Relaxed structures: Sn2S2SeTe

Sheets with different numbers of (100) layers were taken from layered Sn2S2SeTe, stacked as in the bulk. Indices refer to the conventional cell of the ordered crystal (Pm). On the hexagonal axes of the simpler crystal in which Se and Te aren't told apart, (100) is of the type {0001}. Each sheet stands free in vacuum, and its atoms and in-plane lattice relaxed.

Sn2S2SeTe (Pm), relaxed in rev-vdW-DF2 (Quantum ESPRESSO):
{"group": "Pm", "cell": {"a": 6.147, "b": 3.824, "c": 6.696, "beta": 90.02}, "sites": [["S", "1a", 0.7435, 0, 0.6608], ["S", "1b", 0.7505, 0.5, 0.1704], ["Se", "1b", 0.2469, 0.5, 0.5067], ["Sn", "1a", 0.9934, 0, 0.3357], ["Sn", "1b", 0.9773, 0.5, 0.8287], ["Te", "1a", 0.2884, 0, 0.9977]]}

A sheet of Sn2S2SeTe (Pm), 1 layer, relaxed in r2SCAN+D3(BJ) (VASP):
6
Lattice="6.5877 0 0 0 3.8224 0 0 0 16.3651" pbc="T T F"
Te 0.012 0 6.537
Se 3.279 1.911 6.808
Sn 4.378 0 8.365
Sn 1.11 1.911 8.382
S 2.198 0 9.805
S 5.493 1.911 9.791

A sheet of Sn2S2SeTe (Pm), 1 layer, relaxed in rev-vdW-DF2 (Quantum ESPRESSO):
6
Lattice="6.7183 0 0 0 3.745 0 0 0 16.3651" pbc="T T F"
Te 6.696 0 6.453
Se 3.319 1.872 6.77
Sn 4.471 0 8.343
Sn 1.169 1.872 8.44
S 5.575 1.872 9.811
S 2.285 0 9.872

A sheet of Sn2S2SeTe (Pm), 2 layers, relaxed in r2SCAN+D3(BJ) (VASP):
12
Lattice="6.5981 0 0 0 3.8182 0 0 0 22.5277" pbc="T T F"
Te 0.018 0 6.489
Se 3.282 1.909 6.748
Sn 4.385 0 8.3
Sn 1.117 1.909 8.333
S 5.489 1.909 9.735
S 2.217 0 9.758
Te 0.009 0 12.759
Se 3.277 1.909 13.017
Sn 4.383 0 14.574
Sn 1.116 1.909 14.609
S 2.207 0 16.027
S 5.497 1.909 16.006

A sheet of Sn2S2SeTe (Pm), 2 layers, relaxed in rev-vdW-DF2 (Quantum ESPRESSO):
12
Lattice="6.7209 0 0 0 3.7594 0 0 0 22.5277" pbc="T T F"
Te 6.693 0 6.419
Se 3.291 1.88 6.712
Sn 4.451 0 8.277
Sn 1.147 1.88 8.393
S 2.276 0 9.829
S 5.547 1.88 9.765
Te 0.009 0 12.68
Se 3.331 1.88 12.973
Sn 4.492 0 14.544
Sn 1.188 1.88 14.657
S 5.603 1.88 16.02
S 2.304 0 16.085
